Relaxed structures: Ag2ClBr

Biaxial strain was applied to Ag2ClBr in the (0001) plane. Positive strain is tensile. Indices refer to the conventional cell of the ordered crystal (R-3m). On the cubic axes of the simpler crystal in which Cl and Br aren't told apart, (0001) is of the type {111}. The atoms and the rest of the lattice relaxed, so that the only stress is the imposed one.

Ag2ClBr (R-3m), -3% biaxial strain in the (0001) plane, relaxed in PBE (VASP):
{"group": "R-3m", "cell": {"a": 3.932, "c": 20.623}, "sites": [["Ag", "6c", 0, 0, 0.2528], ["Br", "3b", 0, 0, 0.5], ["Cl", "3a", 0, 0, 0]]}

Ag2ClBr (R-3m), -1.5% biaxial strain in the (0001) plane, relaxed in PBE (VASP):
{"group": "R-3m", "cell": {"a": 3.993, "c": 20.194}, "sites": [["Ag", "6c", 0, 0, 0.2529], ["Br", "3b", 0, 0, 0.5], ["Cl", "3a", 0, 0, 0]]}

Ag2ClBr (R-3m), +1.5% biaxial strain in the (0001) plane, relaxed in PBE (VASP):
{"group": "R-3m", "cell": {"a": 4.115, "c": 19.33}, "sites": [["Ag", "6c", 0, 0, 0.2531], ["Br", "3b", 0, 0, 0.5], ["Cl", "3a", 0, 0, 0]]}

Ag2ClBr (R-3m), +3% biaxial strain in the (0001) plane, relaxed in PBE (VASP):
{"group": "R-3m", "cell": {"a": 4.176, "c": 18.902}, "sites": [["Ag", "6c", 0, 0, 0.2532], ["Br", "3b", 0, 0, 0.5], ["Cl", "3a", 0, 0, 0]]}

Ag2ClBr (R-3m), +3% biaxial strain in the (0001) plane, other dimensions held, relaxed in PBE (VASP):
{"group": "R-3m", "cell": {"a": 4.176, "c": 19.763}, "sites": [["Ag", "6c", 0, 0, 0.2527], ["Br", "3b", 0, 0, 0.5], ["Cl", "3a", 0, 0, 0]]}
